Relaxed structures: CuGaBr4

In CuGaBr4, every Ga atom was replaced by Al or In. Each began in the structure of CuGaBr4, and the atoms and the lattice relaxed within its symmetry.

CuGaBr4 (I-4), relaxed in HSE06 (VASP) (doubtful: two programs disagree under PBEsol):
{"group": "I-4", "cell": {"a": 6.131, "c": 10.549}, "sites": [["Br", "8g", 0.2161, 0.2673, 0.8753], ["Cu", "2a", 0, 0, 0], ["Ga", "2d", 0, 0.5, 0.75]]}

CuGaBr4 (I-4), relaxed in PBEsol (GPAW) (doubtful: two programs disagree under PBEsol):
{"group": "I-4", "cell": {"a": 5.753, "c": 10.567}, "sites": [["Br", "8g", 0.2395, 0.7419, 0.6229], ["Cu", "2a", 0, 0, 0], ["Ga", "2d", 0, 0.5, 0.75]]}

CuGaBr4 (I-4), relaxed in optB88-vdW (VASP) (doubtful: it relaxed to a cell whose proportions differ from the given one's by over 8%):
{"group": "I-4", "cell": {"a": 5.636, "c": 10.811}, "sites": [["Br", "8g", 0.2379, 0.7552, 0.6249], ["Cu", "2a", 0, 0, 0], ["Ga", "2d", 0, 0.5, 0.75]]}

CuGaBr4 (I-4), relaxed in r2SCAN-L (VASP) (doubtful: it relaxed to a cell whose proportions differ from the given one's by over 8%):
{"group": "I-4", "cell": {"a": 5.714, "c": 10.661}, "sites": [["Br", "8g", 0.2361, 0.7461, 0.6248], ["Cu", "2a", 0, 0, 0], ["Ga", "2d", 0, 0.5, 0.75]]}

CuGaBr4 (I-4), relaxed in B1WC (VASP):
{"group": "I-4", "cell": {"a": 5.797, "c": 10.433}, "sites": [["Br", "8g", 0.2356, 0.7362, 0.6239], ["Cu", "2a", 0, 0, 0], ["Ga", "2d", 0, 0.5, 0.75]]}

CuGaBr4 (I-4), relaxed in AM05 (SIESTA):
{"group": "I-4", "cell": {"a": 5.933, "c": 10.535}, "sites": [["Br", "8g", 0.2321, 0.2624, 0.8769], ["Cu", "2a", 0, 0, 0], ["Ga", "2d", 0, 0.5, 0.75]]}

CuAlBr4 (I-4), relaxed in PBEsol (GPAW) (doubtful: two programs disagree under PBEsol):
{"group": "I-4", "cell": {"a": 5.748, "c": 10.45}, "sites": [["Al", "2d", 0, 0.5, 0.75], ["Br", "8g", 0.2355, 0.7394, 0.6252], ["Cu", "2a", 0, 0, 0]]}

CuAlBr4 (I-4), relaxed in optB88-vdW (VASP) (doubtful: it relaxed to a cell whose proportions differ from the given one's by over 8%):
{"group": "I-4", "cell": {"a": 5.644, "c": 10.69}, "sites": [["Al", "2d", 0, 0.5, 0.75], ["Br", "8g", 0.2329, 0.7517, 0.6269], ["Cu", "2a", 0, 0, 0]]}

CuAlBr4 (I-4), relaxed in r2SCAN-L (VASP):
{"group": "I-4", "cell": {"a": 5.726, "c": 10.559}, "sites": [["Al", "2d", 0, 0.5, 0.75], ["Br", "8g", 0.2316, 0.742, 0.6268], ["Cu", "2a", 0, 0, 0]]}

CuAlBr4 (I-4), relaxed in B1WC (VASP):
{"group": "I-4", "cell": {"a": 5.805, "c": 10.378}, "sites": [["Al", "2d", 0, 0.5, 0.75], ["Br", "8g", 0.2334, 0.2665, 0.8744], ["Cu", "2a", 0, 0, 0]]}

CuAlBr4 (I-4), relaxed in AM05 (SIESTA):
{"group": "I-4", "cell": {"a": 5.905, "c": 10.368}, "sites": [["Al", "2d", 0, 0.5, 0.75], ["Br", "8g", 0.2336, 0.266, 0.8754], ["Cu", "2a", 0, 0, 0]]}

CuInBr4 (I-4), relaxed in optB88-vdW (VASP) (doubtful: it relaxed to a cell whose proportions differ from the given one's by over 8%):
{"group": "I-4", "cell": {"a": 5.667, "c": 11.361}, "sites": [["Br", "8g", 0.2311, 0.257, 0.38], ["Cu", "2a", 0, 0, 0], ["In", "2d", 0, 0.5, 0.75]]}

CuInBr4 (I-4), relaxed in r2SCAN-L (VASP) (doubtful: it relaxed to a cell whose proportions differ from the given one's by over 8%):
{"group": "I-4", "cell": {"a": 5.763, "c": 11.277}, "sites": [["Br", "8g", 0.2423, 0.2558, 0.3797], ["Cu", "2a", 0, 0, 0], ["In", "2d", 0, 0.5, 0.75]]}

CuInBr4 (I-4), relaxed in AM05 (SIESTA):
{"group": "I-4", "cell": {"a": 6.016, "c": 11.081}, "sites": [["Br", "8g", 0.2407, 0.2435, 0.881], ["Cu", "2a", 0, 0, 0], ["In", "2d", 0, 0.5, 0.75]]}

CuAlBr4 (I-4), held on the lattice of CuGaBr4, relaxed in HSE06 (VASP) (doubtful: two programs disagree under PBEsol):
{"group": "I-4", "cell": {"a": 6.109, "c": 10.587}, "sites": [["Al", "2d", 0, 0.5, 0.75], ["Br", "8g", 0.2133, 0.2696, 0.8731], ["Cu", "2a", 0, 0, 0]]}

CuAlBr4 (I-4), held on the lattice of CuGaBr4, relaxed in PBEsol (GPAW) (doubtful: two programs disagree under PBEsol):
{"group": "I-4", "cell": {"a": 5.753, "c": 10.567}, "sites": [["Al", "2d", 0, 0.5, 0.75], ["Br", "8g", 0.236, 0.7372, 0.6256], ["Cu", "2a", 0, 0, 0]]}

CuAlBr4 (I-4), held on the lattice of CuGaBr4, relaxed in r2SCAN (VASP) (doubtful: two programs disagree under PBEsol):
{"group": "I-4", "cell": {"a": 5.796, "c": 10.634}, "sites": [["Al", "2d", 0, 0.5, 0.75], ["Br", "8g", 0.2336, 0.7338, 0.6268], ["Cu", "2a", 0, 0, 0]]}

CuAlBr4 (I-4), held on the lattice of CuGaBr4, relaxed in optB88-vdW (VASP) (doubtful: it relaxed to a cell whose proportions differ from the given one's by over 8%):
{"group": "I-4", "cell": {"a": 5.635, "c": 10.814}, "sites": [["Al", "2d", 0, 0.5, 0.75], ["Br", "8g", 0.2335, 0.7505, 0.6273], ["Cu", "2a", 0, 0, 0]]}

CuAlBr4 (I-4), held on the lattice of CuGaBr4, relaxed in r2SCAN-L (VASP):
{"group": "I-4", "cell": {"a": 5.711, "c": 10.666}, "sites": [["Al", "2d", 0, 0.5, 0.75], ["Br", "8g", 0.2322, 0.7416, 0.6272], ["Cu", "2a", 0, 0, 0]]}

CuAlBr4 (I-4), held on the lattice of CuGaBr4, relaxed in B1WC (VASP):
{"group": "I-4", "cell": {"a": 5.796, "c": 10.433}, "sites": [["Al", "2d", 0, 0.5, 0.75], ["Br", "8g", 0.2333, 0.2662, 0.8741], ["Cu", "2a", 0, 0, 0]]}

CuAlBr4 (I-4), held on the lattice of CuGaBr4, relaxed in AM05 (SIESTA):
{"group": "I-4", "cell": {"a": 5.933, "c": 10.535}, "sites": [["Al", "2d", 0, 0.5, 0.75], ["Br", "8g", 0.2291, 0.2651, 0.8748], ["Cu", "2a", 0, 0, 0]]}
